InAl4N5 (I-4m2)

InAl4N5 was built from InAl4P5 (I-4m2; itself made from AlP by substitution) by replacing P by N.

Method
Our DFT code relaxed the cell in r2SCAN, with our DFT code's soft PAW datasets, plane waves to 500 eV, Gaussian smearing of 0.02 eV. A copy was also relaxed with the hybrid HSE06 (our DFT code) and PBEsol (our DFT code).

Computing times, on virtual CPUs of a shared Intel Xeon server
Method | k-points | One run
r2SCAN (our DFT code) | 8×8×8 | 1.8 min on 1 CPU
PBEsol (our DFT code) | 8×8×8 | 52 s on 1 CPU
r2SCAN+D3(BJ) (our DFT code) | 8×8×8 | 87 s on 1 CPU
DD-r2SCANH (VASP) | 4×4×4 | not given
HSE06 (our DFT code) | 5×5×5 | 78 s on 2 CPUs
One run is the wall time to compute the 10-atom cell from scratch, at fixed geometry with those k-points, plus any analysis of its bands, orbitals and charges, which differs between methods. One run of DD-r2SCANH (VASP) leaves out the run for its permittivity. Semilocal runs correct the energies, forces and stresses of HSE06 (our DFT code) for a coarse k-mesh, and a single run's time leaves them out.

The HSE06 k-mesh is coarse, which can put its gap about 0.05 eV off.

Structure
The crystal is tetragonal (I-4m2). Its primitive cell in fractional coordinates:
a, b, c = 3.172, 3.172, 11.487 Å; α, β, γ = 97.94°, 82.06°, 90°
Al 0.8912 0.1088 0.2176
Al 0.1088 0.8912 0.7824
Al 0.703 0.297 0.5941
Al 0.297 0.703 0.4059
N 0.9372 0.5628 0.1257
N 0.5628 0.9372 0.8743
N 0.1559 0.3441 0.6881
N 0.75 0.75 0.5
N 0.3441 0.1559 0.3119
In 0.5 0.5 0

Properties
Band gap (eV): r2SCAN gives 2.67, HSE06 gives 3.49, PBEsol gives 2.19
Formation energy (eV/atom): r2SCAN gives −1.262, HSE06 gives −1.126, PBEsol gives −1.120
Volume per atom (Å³): r2SCAN gives 11.34, HSE06 gives 11.29, PBEsol gives 11.36
Mean static permittivity: r2SCAN gives 9.0, PBEsol gives 9.5
Bulk modulus (GPa): HSE06 gives 197, PBEsol gives 186

In r2SCAN the gap is direct; the valence edge is mainly N p; the conduction edge is mainly N s, In s and Al s.

Experiment
A sample of this composition has been made, with a cell that fits P63mc (Sakalauskas, 2012).

Stability
At 0 K, r2SCAN finds no imaginary vibration at the zone centre.